Nb2TiC3 (Immm)

The starting structure is that of NbC (Fm-3m), with 1/3 of the Nb replaced by Ti in one ordered arrangement.

How was it computed?
Quantum ESPRESSO relaxed the cell in PBE, with GBRV 1.5 ultrasoft PBE pseudopotentials, cutoffs of 40 Ry for the orbitals and 320 Ry for the density, and Gaussian smearing of 0.1 eV. A copy was also relaxed with the machine-learned potential PET-OMat-S.

Computing times, on virtual CPUs of a shared server
Method | k-points | One run
PBE (Quantum ESPRESSO) | 13×13×13 | 80 s on 8 CPUs
PET-OMat-S | n/a | under 1 s on 1 CPU
One run is the wall time to compute the 6-atom cell from scratch, at fixed geometry with those k-points, plus any analysis of its bands, orbitals and charges, which differs between methods.

The density of states is a broadened average over interpolated bands, and can be 20% or more from the value at the Fermi level itself. The formation energy's elemental references include diamond-cubic C.

Where are the atoms?
data_Nb2TiC3
_symmetry_space_group_name_H-M 'Immm'
_symmetry_Int_Tables_number 71
_cell_length_a 3.138
_cell_length_b 4.434
_cell_length_c 9.41
_cell_angle_alpha 90
_cell_angle_beta 90
_cell_angle_gamma 90
loop_
_atom_site_label
_atom_site_fract_x
_atom_site_fract_y
_atom_site_fract_z
C1 0 0.5 0.163
C2 0.5 0 0
Ti1 0 0 0.5
Nb1 0 0 0.1652

What is known of its stability?
At 0 K, PET-OMat-S finds no imaginary vibration in a supercell of 48 atoms.

What does the calculation predict?
Property | Method and value
Formation energy (eV/atom) | PBE gives −0.740, PET-OMat-S gives −0.669
Volume per atom (Å³) | PBE gives 10.91, PET-OMat-S gives 11.05
Bulk modulus (GPa) | PET-OMat-S gives 278
Density of states at E_F (states/eV per atom) | PBE gives 0.33

It has no band gap in PBE, and the states at the Fermi level are mainly Nb d and Ti d.